Relaxed structures: Ba6Au3Cu9ZnAs11

A second Zn atom was put on As sites at different distances from the first, in Zn-doped Ba2AuCu3As4. All runs used one cell of 30 atoms, in which the atoms and the lattice relaxed.

Ba6Au3Cu9ZnAs11 (C222), relaxed in r2SCAN:
{"group": "C222", "cell": {"a": 6.35, "b": 18.995, "c": 10.287}, "sites": [["As", "2d", 0, 0, 0.5], ["As", "4h", 0, 0.1661, 0.5], ["As", "4h", 0, 0.3426, 0.5], ["As", "4k", 0.25, 0.25, 0.1405], ["As", "8l", 0.2497, 0.4165, 0.8632], ["Au", "2b", 0, 0.5, 0], ["Au", "4g", 0, 0.1697, 0], ["Ba", "4k", 0.25, 0.25, 0.7427], ["Ba", "8l", 0.2486, 0.0841, 0.2476], ["Cu", "2a", 0, 0, 0], ["Cu", "4g", 0, 0.3299, 0], ["Cu", "4k", 0.25, 0.25, 0.3898], ["Cu", "8l", 0.2381, 0.0835, 0.6177], ["Zn", "2c", 0, 0.5, 0.5]]}

Ba6Au3Cu9ZnAs11 (C222), relaxed in PBEsol:
{"group": "C222", "cell": {"a": 6.261, "b": 18.754, "c": 10.168}, "sites": [["As", "2d", 0, 0, 0.5], ["As", "4h", 0, 0.1665, 0.5], ["As", "4h", 0, 0.3402, 0.5], ["As", "4k", 0.25, 0.25, 0.1394], ["As", "8l", 0.2492, 0.4166, 0.8627], ["Au", "2b", 0, 0.5, 0], ["Au", "4g", 0, 0.1682, 0], ["Ba", "4k", 0.25, 0.25, 0.7438], ["Ba", "8l", 0.2488, 0.084, 0.2497], ["Cu", "2a", 0, 0, 0], ["Cu", "4g", 0, 0.3316, 0], ["Cu", "4k", 0.25, 0.25, 0.3867], ["Cu", "8l", 0.2396, 0.0838, 0.6188], ["Zn", "2c", 0, 0.5, 0.5]]}

Ba6Au3Cu9Zn2As10 (C2), close pair, relaxed in r2SCAN:
{"group": "C2", "cell": {"a": 6.369, "b": 18.879, "c": 10.292, "beta": 90.38}, "sites": [["As", "2b", 0, 0.1752, 0.5], ["As", "2b", 0, 0.6575, 0.5], ["As", "2b", 0, 0.8345, 0.5], ["As", "2b", 0, 0.9988, 0.5], ["As", "4c", 0.2419, 0.2512, 0.1402], ["As", "4c", 0.2443, 0.5832, 0.1385], ["As", "4c", 0.2489, 0.9164, 0.139], ["Au", "2a", 0, 0.1643, 0], ["Au", "2a", 0, 0.4969, 0], ["Au", "2a", 0, 0.8271, 0], ["Ba", "4c", 0.2428, 0.9169, 0.7528], ["Ba", "4c", 0.2462, 0.7486, 0.2525], ["Ba", "4c", 0.2479, 0.0843, 0.2515], ["Cu", "2a", 0, 0.0065, 0], ["Cu", "2a", 0, 0.3352, 0], ["Cu", "2a", 0, 0.6689, 0], ["Cu", "4c", 0.2349, 0.0849, 0.6147], ["Cu", "4c", 0.236, 0.7484, 0.614], ["Cu", "4c", 0.2361, 0.9167, 0.3803], ["Zn", "2b", 0, 0.3389, 0.5], ["Zn", "2b", 0, 0.4949, 0.5]]}

Ba6Au3Cu9Zn2As10 (C2), close pair, relaxed in PBEsol:
{"group": "C2", "cell": {"a": 6.277, "b": 18.651, "c": 10.179, "beta": 90.34}, "sites": [["As", "2b", 0, 0.1738, 0.5], ["As", "2b", 0, 0.659, 0.5], ["As", "2b", 0, 0.8343, 0.5], ["As", "2b", 0, 0.999, 0.5], ["As", "4c", 0.2433, 0.251, 0.1398], ["As", "4c", 0.2453, 0.5833, 0.1386], ["As", "4c", 0.2493, 0.9165, 0.1384], ["Au", "2a", 0, 0.1648, 0], ["Au", "2a", 0, 0.498, 0], ["Au", "2a", 0, 0.8293, 0], ["Ba", "4c", 0.2443, 0.9169, 0.7511], ["Ba", "4c", 0.247, 0.7489, 0.2535], ["Ba", "4c", 0.2484, 0.084, 0.2526], ["Cu", "2a", 0, 0.0037, 0], ["Cu", "2a", 0, 0.3345, 0], ["Cu", "2a", 0, 0.6687, 0], ["Cu", "4c", 0.2359, 0.9167, 0.3786], ["Cu", "4c", 0.2365, 0.0848, 0.6165], ["Cu", "4c", 0.2373, 0.7485, 0.6159], ["Zn", "2b", 0, 0.3384, 0.5], ["Zn", "2b", 0, 0.4952, 0.5]]}

Ba6Au3Cu9Zn2As10 (P1), middle pair, relaxed in r2SCAN:
30
Lattice="4.5651 4.4484 0.0425 -9.1349 4.453 -0.0372 0.0608 0.0367 10.2688" pbc="T T T"
Au -2.245 6.827 0.047
Au 2.214 2.269 0.053
Zn -6.819 4.523 1.367
As -2.381 4.537 1.474
As 2.571 4.458 1.484
Ba -0.016 2.368 2.532
Ba -4.506 6.699 2.611
Ba 0.061 6.593 2.65
Cu -6.865 4.471 4.01
Cu -2.32 4.456 4.008
Cu 2.437 4.555 3.961
Zn 2.291 2.305 5.123
As -9.081 4.483 5.113
As -4.668 4.547 5.118
As -2.246 6.712 5.144
As -2.199 2.221 5.154
As 0.241 4.346 5.172
Cu -4.488 6.732 6.338
Cu 0.04 6.67 6.256
Cu 0.005 2.187 6.367
Ba -2.281 4.464 7.538
Ba -6.791 4.458 7.692
Ba 2.308 4.498 7.8
As 0.082 2.194 8.902
As 0.016 6.625 8.881
As -4.513 6.631 8.95
Cu -0.457 4.401 10.032
Au -2.3 2.318 10.239
Cu -4.37 4.335 10.184
Cu -4.445 8.896 10.246

Ba6Au3Cu9Zn2As10 (P1), middle pair, relaxed in PBEsol:
30
Lattice="4.4781 4.4052 0.0336 -8.9565 4.4053 -0.0217 0.0421 0.035 10.1507" pbc="T T T"
Au 2.161 2.25 0.031
Au -2.199 6.74 0.036
As 2.46 4.417 1.446
Zn -6.687 4.474 1.372
As -2.315 4.484 1.442
Ba -0.017 2.314 2.531
Ba -4.428 6.63 2.581
Ba 0.051 6.552 2.619
Cu -6.732 4.413 3.939
Cu -2.237 4.419 3.949
Cu 2.341 4.496 3.9
As -2.188 2.205 5.093
Zn 2.263 2.259 5.074
As 0.156 4.332 5.104
As -8.925 4.42 5.064
As -4.556 4.494 5.068
As -2.216 6.642 5.095
Cu 0.026 6.617 6.224
Cu -0.008 2.168 6.291
Cu -4.407 6.654 6.31
Ba -2.228 4.417 7.491
Ba -6.675 4.413 7.608
Ba 2.245 4.445 7.665
As 0.046 2.165 8.776
As -4.447 6.566 8.847
As 0.016 6.567 8.766
Cu -0.31 4.37 9.978
Au -2.247 2.294 10.128
Cu -4.337 4.301 10.085
Cu -4.39 8.81 10.125

Ba6Au3Cu9Zn2As10 (P2), far pair, relaxed in r2SCAN:
{"group": "P2", "cell": {"a": 6.357, "b": 10.252, "c": 10.042, "beta": 107.94}, "sites": [["As", "1a", 0, 0.5019, 0], ["As", "1d", 0.5, 0.8711, 0.5], ["As", "2e", 0.1655, 0.8635, 0.8332], ["As", "2e", 0.1656, 0.4997, 0.3305], ["As", "2e", 0.341, 0.4997, 0.682], ["As", "2e", 0.3421, 0.1387, 0.1755], ["Au", "1c", 0.5, 0.9976, 0], ["Au", "2e", 0.1532, 0.0012, 0.3401], ["Ba", "1b", 0, 0.7433, 0.5], ["Ba", "1d", 0.5, 0.2583, 0.5], ["Ba", "2e", 0.1655, 0.2495, 0.8398], ["Ba", "2e", 0.331, 0.7502, 0.1675], ["Cu", "1a", 0, 0.9906, 0], ["Cu", "1b", 0, 0.3972, 0.5], ["Cu", "1d", 0.5, 0.609, 0.5], ["Cu", "2e", 0.1562, 0.6157, 0.8314], ["Cu", "2e", 0.3251, 0.384, 0.1675], ["Cu", "2e", 0.3355, 0.9945, 0.6734], ["Zn", "1b", 0, 0.1372, 0.5], ["Zn", "1c", 0.5, 0.5003, 0]]}

Ba6Au3Cu9Zn2As10 (P2), far pair, relaxed in PBEsol:
{"group": "P2", "cell": {"a": 6.264, "b": 10.148, "c": 9.904, "beta": 108.01}, "sites": [["As", "1a", 0, 0.5012, 0], ["As", "1d", 0.5, 0.8686, 0.5], ["As", "2e", 0.1664, 0.8626, 0.8334], ["As", "2e", 0.1665, 0.5, 0.3315], ["As", "2e", 0.34, 0.4997, 0.6791], ["As", "2e", 0.3407, 0.1375, 0.1748], ["Au", "1c", 0.5, 0.9988, 0], ["Au", "2e", 0.1543, 0.0007, 0.3393], ["Ba", "1b", 0, 0.7434, 0.5], ["Ba", "1d", 0.5, 0.2579, 0.5], ["Ba", "2e", 0.166, 0.2507, 0.8386], ["Ba", "2e", 0.3306, 0.7491, 0.1666], ["Cu", "1a", 0, 0.9941, 0], ["Cu", "1b", 0, 0.3943, 0.5], ["Cu", "1d", 0.5, 0.6134, 0.5], ["Cu", "2e", 0.157, 0.6176, 0.8313], ["Cu", "2e", 0.3254, 0.382, 0.1677], ["Cu", "2e", 0.3334, 0.9937, 0.6709], ["Zn", "1b", 0, 0.1406, 0.5], ["Zn", "1c", 0.5, 0.5003, 0]]}
